Trigonal Al8BSi5 from first principles

Al8BSi5 was derived from Al8BC5 (R-3m) by replacing C by Si.

VASP relaxed the cell in PBEsol, with PBE PAW potentials (B, Al, Si), a 520 eV cutoff, Gaussian smearing of 0.1 eV. A copy was also relaxed with the machine-learned potential PET-OMat-S.

Computing times, on virtual CPUs of a shared server
Method | k-points | One run
PBEsol (VASP) | 10×10×10 | 3.4 min on 6 CPUs
PET-OMat-S | n/a | under 1 s on 1 CPU
One run is the wall time to compute the 14-atom cell from scratch, at fixed geometry with those k-points, plus any analysis of its bands, orbitals and charges, which differs between methods.

The density of states is a broadened average over interpolated bands, and can be 20% or more from the value at the Fermi level itself.

The crystal is trigonal (R-3m). Its primitive cell in POSCAR format:
Al8BSi5
1.0
0 -1.9523 3.3815
0 -1.9523 -3.3815
20.7781 1.9523 -1.1272
B Si Al
1 5 8
Direct
0 0.5 0.5
0.7815 0.3908 0.1723
0.773 0.8865 0.6595
0.227 0.1135 0.3405
0.2185 0.6092 0.8277
0 0 0
0.7032 0.3516 0.0547
0.6924 0.8462 0.5387
0.3076 0.1538 0.4613
0.2968 0.6484 0.9453
0.8651 0.4326 0.2977
0.8559 0.928 0.7839
0.1441 0.072 0.2161
0.1349 0.5674 0.7023

Formation energy (eV/atom): PBEsol gives 0.282, PET-OMat-S gives 0.258
Volume per atom (Å³): PBEsol gives 19.60, PET-OMat-S gives 20.00
Bulk modulus (GPa): PET-OMat-S gives 67
Density of states within 0.4 eV of E_F (states/eV per atom): PBEsol gives 0.29

It has no band gap in PBEsol, and the states at the Fermi level are mainly Si p and Al p.

At 0 K, PET-OMat-S finds a vibration that is very soft or unstable. In PBEsol it is unstable against its elements.